Computed properties of CaOBr (C2/m)

This crystal was modelled from CaOF (C2/m) by replacing F by Br.

Method
Structure relaxed by r2SCAN in the program VASP. Also run on that structure: the hybrid HSE06 (Quantum ESPRESSO).

Computing times, on virtual CPUs of a shared AMD EPYC server
Method | k-points | One run
r2SCAN (VASP) | 7×7×4 | not given
revTPSS (VASP) | 7×7×4 | not given
HSE06 (Quantum ESPRESSO) | 4×4×2 | 2.8 min on 16 CPUs
DD-r2SCANH (VASP) | 4×4×2 | not given
HSE06+BSE (VASP) | 7×7×4 | not given
One run is the wall time to compute the 6-atom cell from scratch, at fixed geometry with those k-points, plus any analysis of its bands, orbitals and charges, which differs between methods. One run of DD-r2SCANH (VASP) leaves out the run for its permittivity. The time of a method with +BSE in its name includes its semilocal bands and screening, but not the run whose gap it borrows.

An atom moved by 1.0 Å as the cell relaxed, so its bonds may not be those that it was built with. The cell's proportions changed by 62% as it relaxed. Relaxed with PBEsol (GPAW) in place of PBEsol (VASP), this cell has proportions that differ by 6%, so its geometry is uncertain. The formation energy's elemental references include the Br2 molecule. For the thermal conductivity, force constants were fitted to randomly displaced supercells, with k-meshes of their own, for the phonons' Boltzmann equation with three-phonon, four-phonon and isotope scattering. The crystal is perfect, ordered and at its 0 K volume, and conduction and scattering by electrons are left out. With r2SCAN or PBEsol, half of about 90 measured crystals came within a fifth and nine in ten within a factor of 2, not counting the softest and most anharmonic, for which no value is given. Heat that tunnels between modes is added, by Wigner's formula. Where no program gave Born charges under r2SCAN, PBEsol's were used, which in eleven tests changed a value by up to 4%. A learned potential lacks long-range dipole forces, and is typically 10 to 25% from DFT.

Structure
{"space_group": "C2/m (No. 12)", "abc_angstrom": [6.653, 4.143, 9.802], "angles": [90, 95.37, 90], "sites": [["O", "4i", 0.429, 0, 0.5568], ["Br", "4i", 0.1545, 0, 0.8254], ["Ca", "4i", 0.2202, 0, 0.3456]]}

Properties
Band gap (eV): r2SCAN gives 3.84, HSE06 gives 4.80
Formation energy (eV/atom): r2SCAN gives −2.265
Volume per atom (Å³): r2SCAN gives 22.41
Mean lattice thermal conductivity at 300 K (W/(m K)): r2SCAN gives 2.85

In r2SCAN the gap is indirect; the valence edge is mainly Br p. In GPAW, PBEsol gives a volume per atom of 21.99 Å³ (while in VASP it gives 23.15 Å³). The hybrid DD-r2SCANH in the program VASP disagrees on the band gap, giving 6.32 eV. N12 in the program VASP has no result, as it relaxes the crystal to another structure. Excitons were added by the Bethe-Salpeter equation (HSE06+BSE, in VASP), on PBEsol bands moved rigidly to the gap of HSE06. In tests, such excitons' binding energies lay up to 35% above those of published calculations. The ions are held still. In a polar crystal their screening weakens the real binding, at times severalfold if it is well under 1 eV. HSE06's gap is often 1 to 3 eV too narrow in a wide-gap crystal, and about 1 eV in a thin film, which puts the excitons too low by as much, and an index up to 15% too high. In HSE06+BSE, the lowest direct exciton's binding energy is 2.93 eV and the lowest bright exciton's energy is 4.24 eV. The binding energy counts from the smallest direct gap, and that exciton is dark or weak.

Stability
At 0 K, r2SCAN finds no imaginary vibration at the zone centre, though PBEsol in the program VASP finds almost no stiffness against one strain.